Computed properties of CsAg2Cl2Br (P21/m)

This crystal was built from CsAg2Cl2I (P21/m; itself made from CsCu2Cl2I by substitution) by replacing I by Br.

Method
The geometry is from PBEsol (our DFT code, 420 eV cutoff) under symmetry constraints. Single-point runs followed with the hybrid HSE06 (VASP).

Computing times, on virtual CPUs of a shared Intel Xeon (Granite Rapids) server
Method | k-points | One run
PBEsol (our DFT code) | 4×4×3 | 3 min on 1 CPU
HSE06 (VASP) | 2×3×2 | not given
One run is the wall time to compute the 12-atom cell from scratch, at fixed geometry with those k-points, plus any analysis of its bands, orbitals and charges, which differs between methods.

The formation energy's elemental references include the Br2 molecule.

Structure
data_CsAg2Cl2Br
_symmetry_space_group_name_H-M 'P21/m'
_symmetry_Int_Tables_number 11
_cell_length_a 7.901
_cell_length_b 5.753
_cell_length_c 8.278
_cell_angle_alpha 90
_cell_angle_beta 108.25
_cell_angle_gamma 90
loop_
_atom_site_label
_atom_site_fract_x
_atom_site_fract_y
_atom_site_fract_z
Cl1 0.1216 0.25 0.4236
Cl2 0.4016 0.75 0.2614
Ag1 0.1192 0.5008 0.1717
Br1 0.1929 0.25 0.9134
Cs1 0.6667 0.25 0.3374

Cs has 6 Cl at 3.44 to 3.59 Å.

Properties
Band gap (eV): PBEsol gives 1.93, HSE06 gives 3.34
Formation energy (eV/atom): PBEsol gives −0.967
Volume per atom (Å³): PBEsol gives 29.78
Bulk modulus (GPa): PBEsol gives 9
Harmonic-mean electron mass (m_e): PBEsol gives 0.448
Mean electronic permittivity: PBEsol gives 3.53
Shear modulus (GPa): PBEsol gives 5
Debye temperature from elasticity (K): PBEsol gives 107

In PBEsol the gap is direct; the valence edge is mainly Br p, Ag d and Cl p.

Stability
At 0 K, PBEsol finds a vibration that is very soft or unstable.